Relaxed structures: ZnO

One point defect at a time was put into ZnO: Zn vacancy; O interstitial; Cu interstitial. The perfect cell has 36 atoms. Its lattice was held, and the atoms relaxed.

A neutral Zn vacancy in ZnO (P63mc), 36-atom cell, spin-polarized, relaxed in PBE (VASP):
{"group": "R3m", "cell": {"a": 9.861, "c": 15.918}, "sites": [["O", "3a", 0, 0, 0.2645], ["O", "3a", 0, 0, 0.5782], ["O", "3a", 0, 0, 0.93], ["O", "9b", 0.2113, 0.4226, 0.4328], ["O", "9b", 0.2202, 0.4403, 0.0943], ["O", "9b", 0.2215, 0.1107, 0.0962], ["O", "18c", 0.0003, 0.333, 0.9293], ["Zn", "3a", 0, 0, 0.0562], ["Zn", "3a", 0, 0, 0.393], ["Zn", "9b", 0.22, 0.11, 0.887], ["Zn", "9b", 0.2215, 0.1108, 0.2231], ["Zn", "9b", 0.2221, 0.4443, 0.2225], ["Zn", "18c", 0.0009, 0.3311, 0.7218]]}

A neutral O interstitial in ZnO (P63mc), 36-atom cell, relaxed in PBE (VASP):
37
Lattice="-4.9303 2.8465 -5.306 -4.9303 -2.8465 5.306 0 5.693 5.306" pbc="T T T"
O -3.243 1.915 -3.369
O -4.894 4.773 -3.37
O -6.162 2.135 -2.722
O -8.219 0.948 -0.678
O -1.617 0.968 -0.728
O -3.29 3.795 -0.703
O -4.901 6.657 -0.728
O -4.851 0.913 -0.576
O -6.565 3.882 -0.577
Zn -6.537 1.919 -0.145
Zn -3.231 1.905 -0.027
Zn -4.898 4.791 -0.026
O -6.562 1.905 1.911
O -1.665 4.732 1.936
O -5.008 -0.95 1.962
O -3.272 1.885 1.967
O -8.258 4.675 1.962
O -4.933 4.763 1.967
Zn -3.32 3.776 2.543
Zn -4.941 0.945 2.57
Zn -8.195 0.962 2.58
Zn -6.583 3.789 2.57
Zn -1.614 1.195 2.739
Zn -4.701 6.544 2.74
O -3.347 3.76 4.52
O -4.933 0.95 4.586
O -6.574 3.793 4.587
Zn -1.665 4.733 5
Zn -6.57 1.9 5.218
Zn -4.921 -0.932 5.251
Zn -3.318 1.92 5.279
Zn -8.198 4.744 5.252
Zn -4.926 4.706 5.279
O -2.147 4.447 6.858
Zn -4.953 0.936 7.884
Zn -6.595 3.783 7.884
Zn -3.523 3.658 7.989

A neutral Cu interstitial in ZnO (P63mc), 36-atom cell, relaxed in PBE (VASP):
37
Lattice="-4.9303 2.8465 -5.306 -4.9303 -2.8465 5.306 0 5.693 5.306" pbc="T T T"
O -3.286 1.923 -3.251
O -6.512 1.929 -3.248
O -4.983 4.714 -2.816
O -8.056 0.884 -0.763
O -1.638 0.952 -0.71
O -4.894 0.955 -0.556
O -3.264 3.812 -0.533
O -4.905 6.653 -0.533
O -6.591 3.785 -0.406
Zn -3.282 1.935 0.033
Zn -6.558 1.863 0.076
Zn -4.906 4.758 0.088
Cu -0.785 1.444 0.88
O -6.66 1.926 2.053
O -3.229 1.936 2.058
O -8.236 4.656 2.053
O -4.925 4.747 2.107
O -1.621 4.733 2.055
O -4.867 -0.912 2.155
Zn -4.953 1.146 2.5
Zn -6.564 3.801 2.749
Zn -3.271 3.827 2.731
Zn -4.895 6.64 2.731
Zn -8.207 0.927 2.774
Zn -1.809 0.853 2.984
Zn -4.612 -0.765 4.295
O -4.906 1.121 4.542
O -3.263 3.823 4.75
O -6.552 3.808 4.763
Zn -1.609 4.73 5.339
Zn -6.551 1.89 5.357
Zn -3.309 1.928 5.382
Zn -8.212 4.768 5.357
Zn -4.913 4.754 5.359
Zn -3.127 3.678 7.806
Zn -6.595 3.783 7.848
Zn -4.944 0.969 8.08
